Relaxed structures: Ag4Al3

In Ag4Al3, one Al atom in 15 (site 1 of 3) was replaced by Si or Pb. All runs used one cell of 35 atoms, in which the atoms and the lattice relaxed.

Ag4Al3 (I4mm), relaxed in r2SCAN+SOC:
{"group": "I4mm", "cell": {"a": 2.852, "c": 28.587}, "sites": [["Ag", "2a", 0, 0, 0.1367], ["Ag", "2a", 0, 0, 0.2874], ["Ag", "2a", 0, 0, 0.7121], ["Ag", "2a", 0, 0, 0.999], ["Al", "2a", 0, 0, 0.4276], ["Al", "2a", 0, 0, 0.5686], ["Al", "2a", 0, 0, 0.8566]]}

Ag4Al3 (I4mm), relaxed in HSEsol:
{"group": "I4mm", "cell": {"a": 2.843, "c": 28.423}, "sites": [["Ag", "2a", 0, 0, 0.137], ["Ag", "2a", 0, 0, 0.2865], ["Ag", "2a", 0, 0, 0.7119], ["Ag", "2a", 0, 0, 0.9998], ["Al", "2a", 0, 0, 0.4281], ["Al", "2a", 0, 0, 0.5692], ["Al", "2a", 0, 0, 0.8558]]}

Si substituting for Al (site 1 of 3) in Ag4Al3 (I4mm), 1 in 15, relaxed in r2SCAN:
{"group": "I4", "cell": {"a": 6.379, "c": 28.575}, "sites": [["Ag", "2a", 0, 0, 0.1121], ["Ag", "2a", 0, 0, 0.263], ["Ag", "2a", 0, 0, 0.4014], ["Ag", "2a", 0, 0, 0.6876], ["Ag", "8c", 0.0999, 0.3002, 0.1876], ["Ag", "8c", 0.1, 0.2997, 0.7633], ["Ag", "8c", 0.1, 0.3, 0.6123], ["Ag", "8c", 0.1014, 0.3006, 0.9005], ["Al", "2a", 0, 0, 0.5429], ["Al", "2a", 0, 0, 0.8316], ["Al", "8c", 0.0999, 0.2997, 0.3312], ["Al", "8c", 0.1021, 0.3, 0.0431], ["Al", "8c", 0.1025, 0.3034, 0.4726], ["Si", "2a", 0, 0, 0.9788]]}

Si substituting for Al (site 1 of 3) in Ag4Al3 (I4mm), 1 in 15, relaxed in PBEsol:
{"group": "I4", "cell": {"a": 6.381, "c": 27.997}, "sites": [["Ag", "2a", 0, 0, 0.113], ["Ag", "2a", 0, 0, 0.2627], ["Ag", "2a", 0, 0, 0.4007], ["Ag", "2a", 0, 0, 0.688], ["Ag", "8c", 0.0997, 0.3, 0.6134], ["Ag", "8c", 0.0999, 0.2997, 0.7628], ["Ag", "8c", 0.0999, 0.2999, 0.188], ["Ag", "8c", 0.1011, 0.3, 0.8999], ["Al", "2a", 0, 0, 0.5444], ["Al", "2a", 0, 0, 0.8308], ["Al", "8c", 0.0997, 0.2998, 0.3305], ["Al", "8c", 0.1015, 0.2992, 0.0444], ["Al", "8c", 0.1036, 0.3037, 0.4718], ["Si", "2a", 0, 0, 0.9766]]}

Si substituting for Al (site 1 of 3) in Ag4Al3 (I4mm), 1 in 15, relaxed in HSE06:
{"group": "I4", "cell": {"a": 6.416, "c": 28.861}, "sites": [["Ag", "2a", 0, 0, 0.112], ["Ag", "2a", 0, 0, 0.2631], ["Ag", "2a", 0, 0, 0.4012], ["Ag", "2a", 0, 0, 0.6876], ["Ag", "8c", 0.0998, 0.3002, 0.1877], ["Ag", "8c", 0.0999, 0.2996, 0.7634], ["Ag", "8c", 0.1, 0.3, 0.6123], ["Ag", "8c", 0.1014, 0.3004, 0.9004], ["Al", "2a", 0, 0, 0.5427], ["Al", "2a", 0, 0, 0.8317], ["Al", "8c", 0.0998, 0.2997, 0.3311], ["Al", "8c", 0.1027, 0.2999, 0.043], ["Al", "8c", 0.1029, 0.3041, 0.4726], ["Si", "2a", 0, 0, 0.9792]]}

Si substituting for Al (site 1 of 3) in Ag4Al3 (I4mm), 1 in 15, relaxed in HSEsol:
{"group": "I4", "cell": {"a": 6.36, "c": 28.343}, "sites": [["Ag", "2a", 0, 0, 0.1128], ["Ag", "2a", 0, 0, 0.2627], ["Ag", "2a", 0, 0, 0.4008], ["Ag", "2a", 0, 0, 0.6878], ["Ag", "8c", 0.0999, 0.3, 0.1879], ["Ag", "8c", 0.0999, 0.3001, 0.6132], ["Ag", "8c", 0.1, 0.2997, 0.7629], ["Ag", "8c", 0.1012, 0.3002, 0.9001], ["Al", "2a", 0, 0, 0.5437], ["Al", "2a", 0, 0, 0.8312], ["Al", "8c", 0.0999, 0.2999, 0.3307], ["Al", "8c", 0.1024, 0.2995, 0.0438], ["Al", "8c", 0.1034, 0.3038, 0.4721], ["Si", "2a", 0, 0, 0.9776]]}

Pb substituting for Al (site 1 of 3) in Ag4Al3 (I4mm), 1 in 15, relaxed in r2SCAN:
{"group": "I4", "cell": {"a": 6.449, "c": 28.774}, "sites": [["Ag", "2a", 0, 0, 0.1135], ["Ag", "2a", 0, 0, 0.2621], ["Ag", "2a", 0, 0, 0.4015], ["Ag", "2a", 0, 0, 0.6886], ["Ag", "8c", 0.0991, 0.2998, 0.7625], ["Ag", "8c", 0.0996, 0.2998, 0.1884], ["Ag", "8c", 0.1007, 0.2992, 0.6151], ["Ag", "8c", 0.1046, 0.3075, 0.8949], ["Al", "2a", 0, 0, 0.5461], ["Al", "2a", 0, 0, 0.8298], ["Al", "8c", 0.0685, 0.2976, 0.4738], ["Al", "8c", 0.0998, 0.2973, 0.3286], ["Al", "8c", 0.1055, 0.3071, 0.0482], ["Pb", "2a", 0, 0, 0.9721]]}

Pb substituting for Al (site 1 of 3) in Ag4Al3 (I4mm), 1 in 15, relaxed in PBEsol:
{"group": "I4", "cell": {"a": 6.482, "c": 27.908}, "sites": [["Ag", "2a", 0, 0, 0.1145], ["Ag", "2a", 0, 0, 0.2617], ["Ag", "2a", 0, 0, 0.3994], ["Ag", "2a", 0, 0, 0.6892], ["Ag", "8c", 0.0991, 0.2998, 0.7621], ["Ag", "8c", 0.0995, 0.2996, 0.1888], ["Ag", "8c", 0.101, 0.2989, 0.6163], ["Ag", "8c", 0.1038, 0.3072, 0.8943], ["Al", "2a", 0, 0, 0.5474], ["Al", "2a", 0, 0, 0.8291], ["Al", "8c", 0.0698, 0.2982, 0.4723], ["Al", "8c", 0.1002, 0.2975, 0.3278], ["Al", "8c", 0.1056, 0.3084, 0.0499], ["Pb", "2a", 0, 0, 0.972]]}

Pb substituting for Al (site 1 of 3) in Ag4Al3 (I4mm), 1 in 15, relaxed in r2SCAN+SOC:
{"group": "I4", "cell": {"a": 6.447, "c": 28.75}, "sites": [["Ag", "2a", 0, 0, 0.1134], ["Ag", "2a", 0, 0, 0.2621], ["Ag", "2a", 0, 0, 0.4017], ["Ag", "2a", 0, 0, 0.6886], ["Ag", "8c", 0.0991, 0.2998, 0.7625], ["Ag", "8c", 0.0996, 0.2998, 0.1884], ["Ag", "8c", 0.1008, 0.2993, 0.615], ["Ag", "8c", 0.1047, 0.3076, 0.8949], ["Al", "2a", 0, 0, 0.5463], ["Al", "2a", 0, 0, 0.8297], ["Al", "8c", 0.0697, 0.2976, 0.4739], ["Al", "8c", 0.0999, 0.2973, 0.3286], ["Al", "8c", 0.1056, 0.3069, 0.0481], ["Pb", "2a", 0, 0, 0.9719]]}

Pb substituting for Al (site 1 of 3) in Ag4Al3 (I4mm), 1 in 15, relaxed in HSE06:
{"group": "I4", "cell": {"a": 6.484, "c": 29.071}, "sites": [["Ag", "2a", 0, 0, 0.1135], ["Ag", "2a", 0, 0, 0.2623], ["Ag", "2a", 0, 0, 0.4011], ["Ag", "2a", 0, 0, 0.6887], ["Ag", "8c", 0.0991, 0.2999, 0.7628], ["Ag", "8c", 0.0996, 0.2998, 0.1884], ["Ag", "8c", 0.1007, 0.2992, 0.615], ["Ag", "8c", 0.1038, 0.3068, 0.8948], ["Al", "2a", 0, 0, 0.5459], ["Al", "2a", 0, 0, 0.8297], ["Al", "8c", 0.0661, 0.2977, 0.4737], ["Al", "8c", 0.0995, 0.2969, 0.3287], ["Al", "8c", 0.1056, 0.3073, 0.0481], ["Pb", "2a", 0, 0, 0.9724]]}

Pb substituting for Al (site 1 of 3) in Ag4Al3 (I4mm), 1 in 15, relaxed in HSEsol:
{"group": "I4", "cell": {"a": 6.416, "c": 28.635}, "sites": [["Ag", "2a", 0, 0, 0.1149], ["Ag", "2a", 0, 0, 0.2619], ["Ag", "2a", 0, 0, 0.3997], ["Ag", "2a", 0, 0, 0.689], ["Ag", "8c", 0.0994, 0.2998, 0.7623], ["Ag", "8c", 0.0997, 0.3, 0.1888], ["Ag", "8c", 0.1006, 0.2991, 0.616], ["Ag", "8c", 0.1036, 0.3061, 0.8947], ["Al", "2a", 0, 0, 0.5466], ["Al", "2a", 0, 0, 0.8292], ["Al", "8c", 0.0673, 0.2979, 0.4723], ["Al", "8c", 0.0997, 0.2977, 0.3282], ["Al", "8c", 0.1046, 0.3064, 0.0493], ["Pb", "2a", 0, 0, 0.9723]]}
